Orthorhombic CaMg3La2Ni4 from first principles

CaMg3La2Ni4 was built from Mg2LaPt2 (I4/mmm) by replacing 25% of the Mg by Ca in an ordered pattern, then replacing Pt by Ni.

Method
Structure relaxed by r2SCAN in our DFT code. Also run on that structure: the hybrid HSE06 (our DFT code). Relaxed separately: PBEsol (VASP) and the machine-learned potential MACE-MPA-0.

Computing times, on virtual CPUs of a shared AMD EPYC server
Method | k-points | One run
r2SCAN (our DFT code) | 6×6×6 | 2 min on 1 CPU
r2SCAN (VASP) | 6×6×6 | not given
PBEsol (VASP) | 6×6×6 | not given
HSE06 (our DFT code) | 6×6×6 | 2.6 min on 8 CPUs
HISS (our DFT code) | 6×6×6 | 3.8 min on 8 CPUs
MACE-MPA-0 | n/a | under 1 s on 1 CPU
PBEsol+DMFT (w2dynamics) | 6×6×6 | not given
One run is the wall time to compute the 10-atom cell from scratch, at fixed geometry with those k-points, plus any analysis of its bands, orbitals and charges, which differs between methods. DMFT's k-points and times are for primitive cells, which can have fewer atoms, and one run covers its bands and all the iterations of its loop.

The properties listed below are for a state with no moment on Ni. HSE06 tends to make a metal's bands too wide and its moments too large, so a GGA is often nearer to measurement. The density of states is a broadened average over interpolated bands, and can be 20% or more from the value at the Fermi level itself.

Structure
The crystal is orthorhombic (C222). Its primitive cell in POSCAR format:
CaMg3La2Ni4
1.0
-4.1628 4.1628 0
-4.1621 -4.1621 0
2.081 2.081 5.9673
Ca Mg La Ni
1 3 2 4
Direct
0.75 0.5 0.5
0.25 0 0.5
0.75 0 0.5
0.25 0.5 0.5
0.0091 0 0
0.4909 0.5 0
0.0092 0.3907 0.8067
0.4908 0.9161 0.8067
0.4908 0.0839 0.1933
0.0092 0.6093 0.1933

Properties
Method | Formation energy (eV/atom) | Volume per atom (Å³) | Bulk modulus (GPa) | Density of states at E_F (states/eV per atom)
r2SCAN | −0.101 | 20.68 | n/a | 0.65
HSE06 | n/a | n/a | n/a | 0.52
PBEsol | −0.127 | 20.02 | n/a | 0.66
MACE-MPA-0 | −0.186 | 21.02 | 57 | n/a

It has no band gap in r2SCAN. It has none in HSE06 or HISS either. Dynamical mean-field theory (PBEsol+DMFT in w2dynamics; U = 8.5 eV and J = 0.93 eV on Ni d; no 4f states) describes the paramagnet at 600 K. Such results depend on U and J. The paramagnet is a Fermi liquid. It has a mass enhancement of 1.2 and no large unscreened d moment.

Stability
At 0 K, MACE-MPA-0 finds no imaginary vibration in a supercell of 80 atoms.